Relaxed structures: TiCo

In TiCo, every Ti atom was replaced by Al, Nb or Ta. Each began in the structure of TiCo, and the atoms and the lattice relaxed within its symmetry.

NbCo (Pm-3m), spin-polarized, relaxed in PBEsol (VASP):
{"group": "Pm-3m", "cell": {"a": 3.04}, "sites": [["Co", "1b", 0.5, 0.5, 0.5], ["Nb", "1a", 0, 0, 0]]}

NbCo (Pm-3m), spin-polarized, relaxed in PBE (our DFT code):
{"group": "Pm-3m", "cell": {"a": 3.084}, "sites": [["Co", "1b", 0.5, 0.5, 0.5], ["Nb", "1a", 0, 0, 0]]}

NbCo (Pm-3m), spin-polarized, relaxed in r2SCAN (VASP):
{"group": "Pm-3m", "cell": {"a": 3.091}, "sites": [["Co", "1b", 0.5, 0.5, 0.5], ["Nb", "1a", 0, 0, 0]]}

TaCo (Pm-3m), spin-polarized, not the ground state, relaxed in PBE (our DFT code):
{"group": "Pm-3m", "cell": {"a": 3.08}, "sites": [["Co", "1b", 0.5, 0.5, 0.5], ["Ta", "1a", 0, 0, 0]]}

AlCo (Pm-3m), held on the lattice of TiCo, spin-polarized, relaxed in PBEsol (VASP):
{"group": "Pm-3m", "cell": {"a": 2.937}, "sites": [["Al", "1a", 0, 0, 0], ["Co", "1b", 0.5, 0.5, 0.5]]}

AlCo (Pm-3m), held on the lattice of TiCo, spin-polarized, relaxed in PBE (our DFT code):
{"group": "Pm-3m", "cell": {"a": 2.985}, "sites": [["Al", "1a", 0, 0, 0], ["Co", "1b", 0.5, 0.5, 0.5]]}

AlCo (Pm-3m), held on the lattice of TiCo, spin-polarized, relaxed in r2SCAN (VASP):
{"group": "Pm-3m", "cell": {"a": 2.987}, "sites": [["Al", "1a", 0, 0, 0], ["Co", "1b", 0.5, 0.5, 0.5]]}
